Crystal record: SrLaFeSnO6 (Pc)

The starting structure is Materials Project mp-1173171.

Method
We optimised the atoms and lattice with plane-wave HSE06 in our DFT code, keeping the symmetry. For comparison we relaxed it with r2SCAN (our DFT code).

Computing times, on virtual CPUs of a shared AMD EPYC server
Method | k-points | One run
HSE06 (our DFT code) | 2×2×2 | 2.6 min on 1 CPU
r2SCAN (our DFT code) | 4×4×3 | 2.2 min on 2 CPUs
r2SCAN+rVV10 (our DFT code) | 4×4×3 | 76 s on 2 CPUs
MS0 (VASP) | 4×4×3 | not given
CAM-B3LYP (our DFT code) | 3×3×2 | 3.1 min on 2 CPUs
PBEsol+DMFT (w2dynamics) | 6×6×4 | not given
One run is the wall time to compute the 20-atom cell from scratch, at fixed geometry with those k-points, plus any analysis of its bands, orbitals and charges, which differs between methods. Semilocal runs correct the energies, forces and stresses of HSE06 (our DFT code) and CAM-B3LYP (our DFT code) for a coarse k-mesh, and a single run's time leaves them out. DMFT's k-points and times are for primitive cells, which can have fewer atoms, and one run covers its bands and all the iterations of its loop.

The HSE06 k-mesh is coarse, which can put its gap about 0.1 eV off. Bulk SrLaFeSnO6 was computed with parallel spins. At its relaxed geometry under PBEsol, one antiparallel start ends about 70 meV per magnetic atom lower, so the moment, gap and stability given are not the ground state's.

Properties
Property | Method and value
Band gap (eV) | HSE06 gives 3.27, r2SCAN gives 1.50
Formation energy (eV/atom) | HSE06 gives −2.481, r2SCAN gives −2.605
Spin moment per atom (μB) | HSE06 gives 0.50, r2SCAN gives 0.50
Volume per atom (Å³) | HSE06 gives 12.71, r2SCAN gives 12.79

CAM-B3LYP typically makes a semiconductor's gap 2.5 eV too wide. The hybrid CAM-B3LYP in our DFT code disagrees on the band gap, giving 6.27 eV. Local-orbital vdW-DF-cx in the program SIESTA disagrees on the band gap, giving 0.43 eV. Dynamical mean-field theory (PBEsol+DMFT in w2dynamics; U = 7.2 eV and J = 0.82 eV on Fe d; a static U of 8 eV on O p; no 4f states) describes the paramagnet at 600 K. Such results depend on U and J, and a gap is typically 0.6 eV off. The paramagnet is an insulator, whose states are 43% Fe d just below the gap and 76% just above. It has a gap of about 3.9 eV and unscreened d moments of up to 4.7 μB.

Stability
At 0 K, PBEsol in our DFT code finds no imaginary vibration at the zone centre.

Structure
data_SrLaFeSnO6
_symmetry_space_group_name_H-M 'Pc'
_symmetry_Int_Tables_number 7
_cell_length_a 5.623
_cell_length_b 5.675
_cell_length_c 9.743
_cell_angle_alpha 90
_cell_angle_beta 125.12
_cell_angle_gamma 90
loop_
_atom_site_label
_atom_site_fract_x
_atom_site_fract_y
_atom_site_fract_z
O1 0.9943 0.4706 0.2121
O2 0.9206 0.0382 0.7076
O3 0.5751 0.5273 0.2889
O4 0.5094 0.0434 0.2929
O5 0.4419 0.2724 0.0028
O6 0.0894 0.235 0.4986
Fe1 0.7563 0.2477 0.2498
Sr1 0.0005 0.222 0.0002
Sn1 0.2566 0.2461 0.7502
La1 0.5171 0.7095 0.0007